Relaxed structures: ZrTaC2

In ZrTaC2, every Zr atom was replaced by Ti or Hf. Each began in the structure of ZrTaC2, and the atoms and the lattice relaxed within its symmetry.

TiTaC2 (P4/mmm), held on the lattice of ZrTaC2, relaxed in PBEsol (VASP):
{"group": "P4/mmm", "cell": {"a": 3.218, "c": 4.539}, "sites": [["C", "1b", 0, 0, 0.5], ["C", "1c", 0.5, 0.5, 0], ["Ta", "1a", 0, 0, 0], ["Ti", "1d", 0.5, 0.5, 0.5]]}

TiTaC2 (P4/mmm), held on the lattice of ZrTaC2, relaxed in PBE (GPAW):
{"group": "P4/mmm", "cell": {"a": 3.242, "c": 4.57}, "sites": [["C", "1b", 0, 0, 0.5], ["C", "1c", 0.5, 0.5, 0], ["Ta", "1a", 0, 0, 0], ["Ti", "1d", 0.5, 0.5, 0.5]]}
